Orthorhombic TaW4Nb3 from first principles

TaW4Nb3 was modelled from TaW4Mo3 (Cmmm; itself made from W by substitution) by replacing Mo by Nb.

VASP relaxed the cell in r2SCAN, with PBE PAW potentials (Nb_sv, Ta_pv, W_sv), a 450 eV cutoff, Gaussian smearing of 0.1 eV. A copy was also relaxed with PBEsol (Quantum ESPRESSO) and the machine-learned potential PET-MAD-S 1.6.

Computing times, on virtual CPUs of a shared server
Method | k-points | One run
r2SCAN (VASP) | 14×14×2 | not given
r2SCAN (GPAW) | 14×14×2 | 4.9 min on 8 CPUs
PBEsol (Quantum ESPRESSO) | 14×14×2 | not given
revTPSS (VASP) | 14×14×2 | not given
PET-MAD-S 1.6 | n/a | under 1 s on 1 CPU
One run is the wall time to compute the 8-atom cell from scratch, at fixed geometry with those k-points, plus any analysis of its bands, orbitals and charges, which differs between methods.

The density of states is a broadened average over interpolated bands, and can be 20% or more from the value at the Fermi level itself.

The crystal is orthorhombic (Cmmm). Its primitive cell in fractional coordinates:
a, b, c = 2.795, 2.795, 18.325 Å; α, β, γ = 90°, 90°, 109.71°
Nb 0.5 0.5 0.8691
Nb 0 0 0.5
Nb 0.5 0.5 0.1309
Ta 0 0 0
W 0 0 0.7441
W 0.5 0.5 0.6254
W 0.5 0.5 0.3746
W 0 0 0.2559

Formation energy (eV/atom): r2SCAN gives −0.035, PBEsol gives −0.043, PET-MAD-S 1.6 gives −0.023
Volume per atom (Å³): r2SCAN gives 16.85, PBEsol gives 16.47, PET-MAD-S 1.6 gives 16.99
Bulk modulus (GPa): PET-MAD-S 1.6 gives 165
Density of states at E_F (states/eV per atom): r2SCAN gives 0.67, PBEsol gives 0.66

It has no band gap in r2SCAN, and the states at the Fermi level are mainly Nb d and W d.

At 0 K, PET-MAD-S 1.6 finds no imaginary vibration in a supercell of 32 atoms.